Relaxed structures: CrTi2HfN4

Superlattices of CrTi2HfN4 and CrTi2HfC4 were built with (001) interfaces. Each has n planes of N and then n of C, and n was varied. Indices refer to the conventional cell of the ordered crystal (Cm). Each stands free: its atoms and lattice relaxed, so the two kinds of layer share one in-plane lattice. The two pure crystals are given unstrained, in the same structure.

CrTi2HfC2N2 (Cm), 4 + 4 superlattice, spin-polarized, relaxed in PBEsol (VASP):
{"group": "Cm", "cell": {"a": 9.983, "b": 3.066, "c": 10.53, "beta": 100.03}, "sites": [["C", "2a", 0.1148, 0, 0.6935], ["C", "2a", 0.1244, 0.5, 0.4298], ["C", "2a", 0.3846, 0.5, 0.3128], ["C", "2a", 0.385, 0, 0.5629], ["Cr", "2a", 0.0074, 0.5, 0.7487], ["Cr", "2a", 0.4988, 0, 0.2585], ["Hf", "2a", 0.25, 0.5, 0.1263], ["Hf", "2a", 0.2534, 0.5, 0.6286], ["N", "2a", 0.1198, 0.5, 0.934], ["N", "2a", 0.1214, 0, 0.187], ["N", "2a", 0.3727, 0.5, 0.8202], ["N", "2a", 0.3769, 0, 0.0585], ["Ti", "2a", 0.0037, 0, 0.4978], ["Ti", "2a", 0.2372, 0, 0.8738], ["Ti", "2a", 0.2556, 0, 0.3762], ["Ti", "2a", 0.4945, 0.5, 0.9914]]}
